Relaxed structures: Ca2AsPS6

Biaxial strain was applied to Ca2AsPS6 in the (0001) plane. Positive strain is tensile. The atoms and the rest of the lattice relaxed, so that the only stress is the imposed one.

Ca2AsPS6 (R3), relaxed in vdW-DF3-opt2 (Quantum ESPRESSO):
{"group": "R3", "cell": {"a": 6.535, "c": 19.414}, "sites": [["As", "3a", 0, 0, 0.4411], ["Ca", "3a", 0, 0, 0.1789], ["Ca", "3a", 0, 0, 0.8213], ["P", "3a", 0, 0, 0.5618], ["S", "9b", 0.0067, 0.6388, 0.7439], ["S", "9b", 0.0151, 0.3812, 0.2551]]}

Ca2AsPS6 (R3), -1% biaxial strain in the (0001) plane, relaxed in HSE06+D3 (VASP):
{"group": "R3", "cell": {"a": 6.501, "c": 20.229}, "sites": [["As", "3a", 0, 0, 0.4441], ["Ca", "3a", 0, 0, 0.1798], ["Ca", "3a", 0, 0, 0.8204], ["P", "3a", 0, 0, 0.5583], ["S", "9b", 0.0013, 0.6312, 0.7481], ["S", "9b", 0.0177, 0.3869, 0.251]]}

Ca2AsPS6 (R3), -1% biaxial strain in the (0001) plane, relaxed in rVV10 (our DFT code):
{"group": "R3", "cell": {"a": 6.523, "c": 19.641}, "sites": [["As", "3a", 0, 0, 0.559], ["Ca", "3a", 0, 0, 0.1787], ["Ca", "3a", 0, 0, 0.8212], ["P", "3a", 0, 0, 0.4382], ["S", "9b", 0.0341, 0.6936, 0.5897], ["S", "9b", 0.0469, 0.3473, 0.078]]}

Ca2AsPS6 (R3), -1% biaxial strain in the (0001) plane, relaxed in r2SCAN+D3(BJ) (our DFT code):
{"group": "R3", "cell": {"a": 6.477, "c": 19.654}, "sites": [["As", "3a", 0, 0, 0.4423], ["Ca", "3a", 0, 0, 0.1782], ["Ca", "3a", 0, 0, 0.8218], ["P", "3a", 0, 0, 0.5605], ["S", "9b", 0.0018, 0.6359, 0.7452], ["S", "9b", 0.0167, 0.3819, 0.2539]]}

Ca2AsPS6 (R3), -1% biaxial strain in the (0001) plane, relaxed in vdW-DF3-opt2 (Quantum ESPRESSO):
{"group": "R3", "cell": {"a": 6.47, "c": 19.548}, "sites": [["As", "3a", 0, 0, 0.4413], ["Ca", "3a", 0, 0, 0.1803], ["Ca", "3a", 0, 0, 0.82], ["P", "3a", 0, 0, 0.5615], ["S", "9b", 0.0108, 0.3816, 0.255], ["S", "9b", 0.011, 0.6387, 0.744]]}

Ca2AsPS6 (R3), -1% biaxial strain in the (0001) plane, relaxed in LDA (CP2K):
{"group": "R3", "cell": {"a": 6.361, "c": 19.037}, "sites": [["As", "3a", 0, 0, 0.4407], ["Ca", "3a", 0, 0, 0.1846], ["Ca", "3a", 0, 0, 0.8158], ["P", "3a", 0, 0, 0.5619], ["S", "9b", 0.0041, 0.387, 0.2561], ["S", "9b", 0.0176, 0.6326, 0.7429]]}

Ca2AsPS6 (R3), -0.5% biaxial strain in the (0001) plane, relaxed in HSE06+D3 (VASP):
{"group": "R3", "cell": {"a": 6.534, "c": 20.197}, "sites": [["As", "3a", 0, 0, 0.5559], ["Ca", "3a", 0, 0, 0.1783], ["Ca", "3a", 0, 0, 0.8215], ["P", "3a", 0, 0, 0.4416], ["S", "9b", 0.0015, 0.6337, 0.2518], ["S", "9b", 0.0525, 0.3539, 0.0824]]}

Ca2AsPS6 (R3), -0.5% biaxial strain in the (0001) plane, relaxed in rVV10 (our DFT code):
{"group": "R3", "cell": {"a": 6.556, "c": 19.573}, "sites": [["As", "3a", 0, 0, 0.4409], ["Ca", "3a", 0, 0, 0.1782], ["Ca", "3a", 0, 0, 0.8219], ["P", "3a", 0, 0, 0.5619], ["S", "9b", 0.0052, 0.6396, 0.7436], ["S", "9b", 0.0159, 0.3802, 0.2554]]}

Ca2AsPS6 (R3), -0.5% biaxial strain in the (0001) plane, relaxed in r2SCAN+D3(BJ) (our DFT code):
{"group": "R3", "cell": {"a": 6.51, "c": 19.598}, "sites": [["As", "3a", 0, 0, 0.5578], ["Ca", "3a", 0, 0, 0.1775], ["Ca", "3a", 0, 0, 0.8225], ["P", "3a", 0, 0, 0.4394], ["S", "9b", 0.0003, 0.6363, 0.2548], ["S", "9b", 0.0484, 0.3522, 0.0795]]}

Ca2AsPS6 (R3), -0.5% biaxial strain in the (0001) plane, relaxed in vdW-DF3-opt2 (Quantum ESPRESSO):
{"group": "R3", "cell": {"a": 6.502, "c": 19.484}, "sites": [["As", "3a", 0, 0, 0.5588], ["Ca", "3a", 0, 0, 0.1795], ["Ca", "3a", 0, 0, 0.8203], ["P", "3a", 0, 0, 0.4384], ["S", "9b", 0.0371, 0.6948, 0.5894], ["S", "9b", 0.0483, 0.3461, 0.0783]]}

Ca2AsPS6 (R3), -0.5% biaxial strain in the (0001) plane, relaxed in LDA (CP2K):
{"group": "R3", "cell": {"a": 6.393, "c": 18.961}, "sites": [["As", "3a", 0, 0, 0.5594], ["Ca", "3a", 0, 0, 0.1838], ["Ca", "3a", 0, 0, 0.8158], ["P", "3a", 0, 0, 0.438], ["S", "9b", 0.0501, 0.7009, 0.5905], ["S", "9b", 0.0538, 0.3393, 0.0771]]}

Ca2AsPS6 (R3), +0.5% biaxial strain in the (0001) plane, relaxed in HSE06+D3 (VASP):
{"group": "R3", "cell": {"a": 6.6, "c": 20.112}, "sites": [["As", "3a", 0, 0, 0.556], ["Ca", "3a", 0, 0, 0.1758], ["Ca", "3a", 0, 0, 0.8241], ["P", "3a", 0, 0, 0.4415], ["S", "9b", 0.0072, 0.6412, 0.2518], ["S", "9b", 0.0506, 0.3595, 0.0824]]}

Ca2AsPS6 (R3), +0.5% biaxial strain in the (0001) plane, relaxed in rVV10 (our DFT code):
{"group": "R3", "cell": {"a": 6.622, "c": 19.447}, "sites": [["As", "3a", 0, 0, 0.5593], ["Ca", "3a", 0, 0, 0.1772], ["Ca", "3a", 0, 0, 0.8229], ["P", "3a", 0, 0, 0.4378], ["S", "9b", 0.0291, 0.6942, 0.5896], ["S", "9b", 0.0473, 0.353, 0.078]]}

Ca2AsPS6 (R3), +0.5% biaxial strain in the (0001) plane, relaxed in r2SCAN+D3(BJ) (our DFT code):
{"group": "R3", "cell": {"a": 6.576, "c": 19.493}, "sites": [["As", "3a", 0, 0, 0.558], ["Ca", "3a", 0, 0, 0.1764], ["Ca", "3a", 0, 0, 0.8236], ["P", "3a", 0, 0, 0.4392], ["S", "9b", 0.004, 0.6398, 0.2547], ["S", "9b", 0.0486, 0.356, 0.0796]]}

Ca2AsPS6 (R3), +0.5% biaxial strain in the (0001) plane, relaxed in vdW-DF3-opt2 (Quantum ESPRESSO):
{"group": "R3", "cell": {"a": 6.568, "c": 19.356}, "sites": [["As", "3a", 0, 0, 0.441], ["Ca", "3a", 0, 0, 0.1783], ["Ca", "3a", 0, 0, 0.8218], ["P", "3a", 0, 0, 0.5619], ["S", "9b", 0.0047, 0.6387, 0.7439], ["S", "9b", 0.017, 0.3812, 0.2551]]}

Ca2AsPS6 (R3), +0.5% biaxial strain in the (0001) plane, relaxed in LDA (CP2K):
{"group": "R3", "cell": {"a": 6.457, "c": 18.797}, "sites": [["As", "3a", 0, 0, 0.4403], ["Ca", "3a", 0, 0, 0.1827], ["Ca", "3a", 0, 0, 0.8174], ["P", "3a", 0, 0, 0.5625], ["S", "9b", 0.0102, 0.3866, 0.2565], ["S", "9b", 0.0115, 0.6326, 0.7425]]}

Ca2AsPS6 (R3), +1% biaxial strain in the (0001) plane, relaxed in HSE06+D3 (VASP):
{"group": "R3", "cell": {"a": 6.633, "c": 20.075}, "sites": [["As", "3a", 0, 0, 0.4439], ["Ca", "3a", 0, 0, 0.1746], ["Ca", "3a", 0, 0, 0.8255], ["P", "3a", 0, 0, 0.5586], ["S", "9b", 0.0207, 0.3044, 0.5842], ["S", "9b", 0.0317, 0.6884, 0.0816]]}

Ca2AsPS6 (R3), +1% biaxial strain in the (0001) plane, relaxed in rVV10 (our DFT code):
{"group": "R3", "cell": {"a": 6.655, "c": 19.384}, "sites": [["As", "3a", 0, 0, 0.4406], ["Ca", "3a", 0, 0, 0.1764], ["Ca", "3a", 0, 0, 0.8234], ["P", "3a", 0, 0, 0.5623], ["S", "9b", 0.0216, 0.3806, 0.2554], ["S", "9b", 0.0275, 0.6939, 0.077]]}

Ca2AsPS6 (R3), +1% biaxial strain in the (0001) plane, relaxed in r2SCAN+D3(BJ) (our DFT code):
{"group": "R3", "cell": {"a": 6.608, "c": 19.443}, "sites": [["As", "3a", 0, 0, 0.558], ["Ca", "3a", 0, 0, 0.1757], ["Ca", "3a", 0, 0, 0.8244], ["P", "3a", 0, 0, 0.4391], ["S", "9b", 0.0061, 0.6419, 0.2546], ["S", "9b", 0.0485, 0.3581, 0.0796]]}

Ca2AsPS6 (R3), +1% biaxial strain in the (0001) plane, relaxed in vdW-DF3-opt2 (Quantum ESPRESSO):
{"group": "R3", "cell": {"a": 6.6, "c": 19.295}, "sites": [["As", "3a", 0, 0, 0.5591], ["Ca", "3a", 0, 0, 0.1774], ["Ca", "3a", 0, 0, 0.8226], ["P", "3a", 0, 0, 0.4379], ["S", "9b", 0.0303, 0.6944, 0.5894], ["S", "9b", 0.0477, 0.3525, 0.0782]]}

Ca2AsPS6 (R3), +1% biaxial strain in the (0001) plane, relaxed in LDA (CP2K):
{"group": "R3", "cell": {"a": 6.489, "c": 18.718}, "sites": [["As", "3a", 0, 0, 0.4401], ["Ca", "3a", 0, 0, 0.1819], ["Ca", "3a", 0, 0, 0.8182], ["P", "3a", 0, 0, 0.5627], ["S", "9b", 0.0093, 0.6329, 0.7423], ["S", "9b", 0.0125, 0.3862, 0.2567]]}

Ca2AsPS6 (R3), +1% biaxial strain in the (0001) plane, other dimensions held, relaxed in HSE06+D3 (VASP):
{"group": "R3", "cell": {"a": 6.633, "c": 20.15}, "sites": [["As", "3a", 0, 0, 0.4441], ["Ca", "3a", 0, 0, 0.1745], ["Ca", "3a", 0, 0, 0.8255], ["P", "3a", 0, 0, 0.5584], ["S", "9b", 0.0206, 0.3044, 0.5839], ["S", "9b", 0.0316, 0.6882, 0.0819]]}

Ca2AsPS6 (R3), +1% biaxial strain in the (0001) plane, other dimensions held, relaxed in rVV10 (our DFT code):
{"group": "R3", "cell": {"a": 6.655, "c": 19.509}, "sites": [["As", "3a", 0, 0, 0.441], ["Ca", "3a", 0, 0, 0.1762], ["Ca", "3a", 0, 0, 0.8237], ["P", "3a", 0, 0, 0.562], ["S", "9b", 0.0218, 0.3804, 0.2549], ["S", "9b", 0.0272, 0.6933, 0.0775]]}

Ca2AsPS6 (R3), +1% biaxial strain in the (0001) plane, other dimensions held, relaxed in r2SCAN+D3(BJ) (our DFT code):
{"group": "R3", "cell": {"a": 6.608, "c": 19.544}, "sites": [["As", "3a", 0, 0, 0.5578], ["Ca", "3a", 0, 0, 0.1756], ["Ca", "3a", 0, 0, 0.8246], ["P", "3a", 0, 0, 0.4394], ["S", "9b", 0.0063, 0.6423, 0.2542], ["S", "9b", 0.0484, 0.3583, 0.08]]}

Ca2AsPS6 (R3), +1% biaxial strain in the (0001) plane, other dimensions held, relaxed in vdW-DF3-opt2 (Quantum ESPRESSO):
{"group": "R3", "cell": {"a": 6.6, "c": 19.418}, "sites": [["As", "3a", 0, 0, 0.5588], ["Ca", "3a", 0, 0, 0.1773], ["Ca", "3a", 0, 0, 0.8227], ["P", "3a", 0, 0, 0.4383], ["S", "9b", 0.03, 0.6943, 0.589], ["S", "9b", 0.0476, 0.3526, 0.0787]]}

Ca2AsPS6 (R3), +1% biaxial strain in the (0001) plane, other dimensions held, relaxed in LDA (CP2K):
{"group": "R3", "cell": {"a": 6.489, "c": 18.885}, "sites": [["As", "3a", 0, 0, 0.4406], ["Ca", "3a", 0, 0, 0.1821], ["Ca", "3a", 0, 0, 0.818], ["P", "3a", 0, 0, 0.5623], ["S", "9b", 0.0096, 0.6324, 0.743], ["S", "9b", 0.0121, 0.3868, 0.256]]}
